Relaxed structures: TaTe2

In TaTe2, every Te atom was replaced by S or Se. Each began in the structure of TaTe2, and the atoms and the lattice relaxed within its symmetry.

TaTe2 (P-3m1), relaxed in r2SCAN+rVV10 (VASP):
{"group": "P-3m1", "cell": {"a": 3.708, "c": 6.941}, "sites": [["Ta", "1a", 0, 0, 0], ["Te", "2d", "1/3", "2/3", 0.259]]}

TaTe2 (P-3m1), relaxed in rev-vdW-DF2 (VASP):
{"group": "P-3m1", "cell": {"a": 3.683, "c": 6.849}, "sites": [["Ta", "1a", 0, 0, 0], ["Te", "2d", "1/3", "2/3", 0.2664]]}

TaTe2 (P-3m1), relaxed in BEEF-vdW (VASP):
{"group": "P-3m1", "cell": {"a": 3.713, "c": 7.205}, "sites": [["Ta", "1a", 0, 0, 0], ["Te", "2d", "1/3", "2/3", 0.2538]]}

TaTe2 (P-3m1), relaxed in LDA (SIESTA):
{"group": "P-3m1", "cell": {"a": 3.624, "c": 6.61}, "sites": [["Ta", "1a", 0, 0, 0], ["Te", "2d", "1/3", "2/3", 0.2744]]}

TaS2 (P-3m1), relaxed in r2SCAN+rVV10 (VASP):
{"group": "P-3m1", "cell": {"a": 3.37, "c": 5.943}, "sites": [["S", "2d", "1/3", "2/3", 0.2557], ["Ta", "1a", 0, 0, 0]]}

TaS2 (P-3m1), relaxed in BEEF-vdW (VASP):
{"group": "P-3m1", "cell": {"a": 3.382, "c": 6.377}, "sites": [["S", "2d", "1/3", "2/3", 0.2407], ["Ta", "1a", 0, 0, 0]]}

TaS2 (P-3m1), relaxed in LDA (SIESTA):
{"group": "P-3m1", "cell": {"a": 3.288, "c": 5.627}, "sites": [["S", "2d", "1/3", "2/3", 0.2729], ["Ta", "1a", 0, 0, 0]]}

TaSe2 (P-3m1), relaxed in r2SCAN+rVV10 (VASP):
{"group": "P-3m1", "cell": {"a": 3.493, "c": 6.32}, "sites": [["Se", "2d", "1/3", "2/3", 0.2588], ["Ta", "1a", 0, 0, 0]]}

TaSe2 (P-3m1), relaxed in BEEF-vdW (VASP):
{"group": "P-3m1", "cell": {"a": 3.507, "c": 6.735}, "sites": [["Se", "2d", "1/3", "2/3", 0.2467], ["Ta", "1a", 0, 0, 0]]}

TaSe2 (P-3m1), relaxed in LDA (SIESTA):
{"group": "P-3m1", "cell": {"a": 3.413, "c": 6.044}, "sites": [["Se", "2d", "1/3", "2/3", 0.2749], ["Ta", "1a", 0, 0, 0]]}
